Relaxed structures: Mg2MnO3

In Mg2MnO3, one Mg atom in 8 was replaced by Li, Ca or In. All runs used one cell of 24 atoms, in which the atoms and the lattice relaxed.

Mg2MnO3 (C2/m), spin-polarized, relaxed in r2SCAN:
{"group": "C2/m", "cell": {"a": 5.206, "b": 3.024, "c": 7.472, "beta": 90.04}, "sites": [["Mg", "4i", 0.1672, 0.5, 0.6618], ["Mn", "2a", 0, 0, 0], ["O", "2c", 0, 0, 0.5], ["O", "4i", 0.1656, 0.5, 0.1799]]}

Mg2MnO3 (C2/m), spin-polarized, relaxed in PBEsol:
{"group": "C2/m", "cell": {"a": 5.186, "b": 3.023, "c": 7.468, "beta": 90.07}, "sites": [["Mg", "4i", 0.1674, 0.5, 0.6626], ["Mn", "2a", 0, 0, 0], ["O", "2c", 0, 0, 0.5], ["O", "4i", 0.1652, 0.5, 0.1788]]}

Mg2MnO3 (C2/m), spin-polarized, relaxed in r2SCANh:
{"group": "C2/m", "cell": {"a": 5.2, "b": 3.018, "c": 7.452, "beta": 90.04}, "sites": [["Mg", "4i", 0.1671, 0.5, 0.6617], ["Mn", "2a", 0, 0, 0], ["O", "2c", 0, 0, 0.5], ["O", "4i", 0.1657, 0.5, 0.1799]]}

Mg2MnO3 (C2/m), spin-polarized, relaxed in HSE06:
{"group": "C2/m", "cell": {"a": 5.213, "b": 3.026, "c": 7.464, "beta": 90.03}, "sites": [["Mg", "4i", 0.1671, 0.5, 0.6618], ["Mn", "2a", 0, 0, 0], ["O", "2c", 0, 0, 0.5], ["O", "4i", 0.1657, 0.5, 0.1796]]}

Li substituting for Mg in Mg2MnO3 (C2/m), 1 in 8, spin-polarized, relaxed in r2SCAN:
24
Lattice="-3.039 5.1991 0.0526 -3.0139 -5.1846 -0.0003 1.4425 2.63 7.3964" pbc="T T T"
Mn -1.537 -2.601 0.038
Mn -0.02 0.037 0.036
Mn -1.508 2.583 0.057
O -3.062 -1.519 1.2
O -1.726 0.789 1.2
O -4.582 0.898 1.346
O -3.06 3.482 1.363
Mg -1.535 -0.848 2.519
Mg -3.08 1.766 2.546
Mg -1.575 4.358 2.543
Li 0.036 1.713 2.618
O -3.068 0.032 3.746
O -1.566 2.627 3.719
O -4.543 2.64 3.772
O -3.067 5.185 3.769
Mg -3.037 -1.743 4.875
Mg -4.59 0.903 4.904
Mg -1.503 0.896 4.877
Mg -3.067 3.49 4.928
O -1.564 -0.824 6.081
O 0.019 1.725 6.061
O -2.953 1.818 6.19
O -1.551 4.233 6.185
Mn -1.615 2.647 7.417

Li substituting for Mg in Mg2MnO3 (C2/m), 1 in 8, spin-polarized, relaxed in PBEsol:
24
Lattice="-3.0392 5.176 0.055 -3.012 -5.1603 0.0014 1.4367 2.6182 7.3894" pbc="T T T"
Mn -1.542 -2.602 0.047
Mn -0.024 0.051 0.039
Mn -1.506 2.56 0.062
O -3.062 -1.517 1.186
O -1.731 0.788 1.194
O -4.597 0.907 1.344
O -3.058 3.468 1.344
Mg -1.534 -0.843 2.514
Mg -3.081 1.761 2.543
Mg -1.578 4.339 2.537
Li 0.028 1.709 2.609
O -3.069 0.032 3.74
O -1.565 2.615 3.715
O -4.545 2.63 3.769
O -3.068 5.165 3.766
Mg -3.039 -1.735 4.879
Mg -4.585 0.897 4.913
Mg -1.502 0.895 4.881
Mg -3.068 3.474 4.931
O -1.569 -0.814 6.085
O 0.03 1.713 6.065
O -2.954 1.809 6.194
O -1.553 4.214 6.188
Mn -1.626 2.634 7.413

Li substituting for Mg in Mg2MnO3 (C2/m), 1 in 8, spin-polarized, relaxed in r2SCANh:
24
Lattice="-3.0329 5.1919 0.0485 -3.0076 -5.1772 0.0008 1.443 2.6227 7.3756" pbc="T T T"
Mn -1.531 -2.594 0.035
Mn -0.017 0.032 0.034
Mn -1.505 2.583 0.055
O -3.052 -1.515 1.197
O -1.72 0.784 1.195
O -4.568 0.893 1.339
O -3.054 3.477 1.357
Mg -1.531 -0.848 2.514
Mg -3.073 1.762 2.536
Mg -1.57 4.35 2.533
Li 0.038 1.708 2.611
O -3.062 0.031 3.736
O -1.561 2.622 3.707
O -4.533 2.635 3.759
O -3.059 5.176 3.756
Mg -3.03 -1.741 4.86
Mg -4.581 0.901 4.884
Mg -1.499 0.892 4.86
Mg -3.06 3.482 4.91
O 0.017 1.721 6.043
O -1.558 -0.827 6.066
O -2.945 1.815 6.173
O -1.547 4.223 6.168
Mn -1.606 2.64 7.394

Li substituting for Mg in Mg2MnO3 (C2/m), 1 in 8, spin-polarized, relaxed in HSE06:
24
Lattice="-3.0422 5.2073 0.0498 -3.0147 -5.1914 -0.0001 1.446 2.6314 7.3889" pbc="T T T"
Mn -1.535 -2.601 0.034
Mn -0.018 0.032 0.034
Mn -1.51 2.591 0.055
O -3.06 -1.513 1.191
O -1.731 0.785 1.19
O -4.581 0.897 1.34
O -3.063 3.487 1.36
Mg -1.535 -0.85 2.516
Mg -3.082 1.768 2.54
Mg -1.576 4.364 2.538
Li 0.041 1.712 2.621
O -3.071 0.033 3.744
O -1.566 2.63 3.713
O -4.545 2.644 3.766
O -3.069 5.192 3.764
Mg -3.038 -1.745 4.869
Mg -4.595 0.905 4.892
Mg -1.503 0.896 4.87
Mg -3.069 3.494 4.92
O -1.563 -0.827 6.078
O 0.019 1.727 6.054
O -2.948 1.825 6.19
O -1.552 4.232 6.186
Mn -1.612 2.65 7.407

Ca substituting for Mg in Mg2MnO3 (C2/m), 1 in 8, spin-polarized, relaxed in r2SCAN:
24
Lattice="-3.0681 5.2849 -0.0031 -3.069 -5.2855 0.0026 1.535 2.6387 7.5455" pbc="T T T"
O -3.065 -1.683 1.282
O -4.531 0.833 1.283
O -1.605 0.83 1.285
O -3.069 3.518 1.366
Ca 0 1.758 2.532
Mg -1.532 -0.885 2.556
Mg -3.068 1.759 2.553
Mg -1.536 4.4 2.553
O -3.066 -0.005 3.77
O -4.542 2.678 3.829
O -1.594 2.674 3.833
O -3.071 5.211 3.83
Mg -3.069 -1.749 5.027
Mg -4.592 0.873 5.013
Mg -1.545 0.874 5.025
Mg -3.067 3.522 5.015
O -1.542 -0.875 6.228
O -3.082 1.747 6.194
O 0.014 1.758 6.164
O -1.525 4.427 6.193
Mn -1.533 2.64 7.522
Mn -3.056 5.293 7.523
Mn -0.01 5.292 7.534
Mn -1.534 7.9 7.516

Ca substituting for Mg in Mg2MnO3 (C2/m), 1 in 8, spin-polarized, relaxed in PBEsol:
24
Lattice="-3.0639 5.2609 -0.0046 -3.065 -5.2615 0.0041 1.5331 2.6246 7.5323" pbc="T T T"
O -3.061 -1.677 1.268
O -4.525 0.826 1.273
O -1.603 0.824 1.275
O -3.065 3.499 1.358
Ca 0 1.748 2.513
Mg -3.063 1.75 2.545
Mg -1.536 4.377 2.544
Mg -1.528 -0.883 2.55
O -3.062 -0.007 3.764
O -4.54 2.662 3.819
O -1.588 2.658 3.823
O -3.068 5.191 3.82
Mg -3.065 -1.743 5.024
Mg -4.588 0.869 5.004
Mg -1.54 0.872 5.021
Mg -3.063 3.505 5.016
O -1.539 -0.871 6.23
O -3.079 1.74 6.19
O 0.016 1.752 6.162
O -1.523 4.409 6.188
Mn -3.075 0.007 7.52
Mn -1.532 2.627 7.524
Mn -3.053 5.271 7.51
Mn -1.532 7.851 7.494

Ca substituting for Mg in Mg2MnO3 (C2/m), 1 in 8, spin-polarized, relaxed in r2SCANh:
24
Lattice="-3.0618 5.2792 -0.0025 -3.0629 -5.2798 0.002 1.5321 2.6368 7.5273" pbc="T T T"
O -3.059 -1.682 1.28
O -4.524 0.834 1.28
O -1.6 0.831 1.282
O -3.063 3.515 1.361
Mg -1.529 -0.884 2.549
Mg -3.062 1.757 2.547
Ca 0 1.757 2.53
Mg -1.532 4.396 2.547
O -3.06 -0.004 3.761
O -4.532 2.675 3.82
O -1.592 2.672 3.824
O -3.065 5.205 3.821
Mg -3.062 -1.746 5.014
Mg -4.581 0.872 5.001
Mg -1.542 0.873 5.012
Mg -3.061 3.518 5.001
O 0.013 1.756 6.15
O -1.539 -0.874 6.211
O -3.075 1.745 6.179
O -1.521 4.422 6.179
Mn -1.53 2.638 7.499
Mn -3.05 5.287 7.504
Mn -0.01 5.286 7.517
Mn -1.53 7.895 7.5

Ca substituting for Mg in Mg2MnO3 (C2/m), 1 in 8, spin-polarized, relaxed in HSE06:
24
Lattice="-3.0691 5.2913 -0.0023 -3.0701 -5.2918 0.0018 1.5357 2.6431 7.5407" pbc="T T T"
O -3.067 -1.689 1.282
O -4.537 0.837 1.282
O -1.602 0.834 1.284
O -3.071 3.523 1.36
Ca 0 1.761 2.537
Mg -1.533 -0.886 2.553
Mg -3.069 1.761 2.551
Mg -1.536 4.406 2.551
O -3.067 -0.004 3.768
O -4.543 2.681 3.826
O -1.595 2.678 3.83
O -3.072 5.218 3.827
Mg -3.07 -1.749 5.024
Mg -4.592 0.874 5.011
Mg -1.547 0.875 5.022
Mg -3.069 3.526 5.007
O -1.543 -0.875 6.223
O -3.082 1.749 6.192
O 0.013 1.761 6.163
O -1.525 4.432 6.192
Mn -1.534 2.644 7.515
Mn -3.057 5.298 7.517
Mn -0.01 5.299 7.53
Mn -1.534 7.915 7.513

In substituting for Mg in Mg2MnO3 (C2/m), 1 in 8, spin-polarized, relaxed in r2SCAN:
24
Lattice="-3.0467 5.2724 0.0454 -3.0473 -5.2727 -0.0462 1.5245 2.7 7.6385" pbc="T T T"
O -3.046 -1.646 1.368
O -4.522 0.905 1.383
O -1.572 0.904 1.383
O -3.047 3.568 1.449
In -3.047 -3.474 2.527
Mg -1.525 -0.838 2.562
Mg -3.046 1.796 2.584
Mg -1.522 4.434 2.607
O -3.045 0.031 3.814
O -4.54 2.685 3.86
O -1.552 2.685 3.859
O -3.047 5.268 3.882
Mg -3.043 -1.71 5.068
Mg -4.55 0.891 5.077
Mg -1.542 0.887 5.091
Mg -3.049 3.539 5.115
O -1.523 -0.872 6.228
O -3.046 1.764 6.228
O 0.001 1.765 6.203
O -1.522 4.405 6.25
Mn -1.52 2.705 7.592
Mn -3.02 5.36 7.617
Mn -0.028 5.355 7.63
Mn -1.526 7.932 7.644

In substituting for Mg in Mg2MnO3 (C2/m), 1 in 8, spin-polarized, relaxed in PBEsol:
24
Lattice="-3.046 5.2262 0.1241 -3.0467 -5.2267 -0.1247 1.5241 2.7897 7.6953" pbc="T T T"
O -3.045 -1.531 1.369
O -4.515 1 1.408
O -1.578 0.998 1.407
O -3.046 3.636 1.533
In -3.048 -3.373 2.466
Mg -4.565 -0.756 2.553
Mg -1.527 -0.755 2.554
Mg -3.045 1.857 2.618
O -3.043 0.09 3.829
O -4.545 2.716 3.908
O -1.545 2.715 3.908
O -3.046 5.284 3.971
Mg -1.539 0.92 5.119
Mg -3.05 3.554 5.186
Mg 0.007 3.574 5.179
Mg -1.503 6.154 5.216
O -1.521 -0.851 6.238
O 0.001 1.775 6.232
O -3.043 1.776 6.257
O -1.523 4.391 6.323
Mn -1.52 2.793 7.652
Mn -3.001 5.434 7.7
Mn -0.051 5.424 7.71
Mn -1.53 7.906 7.763
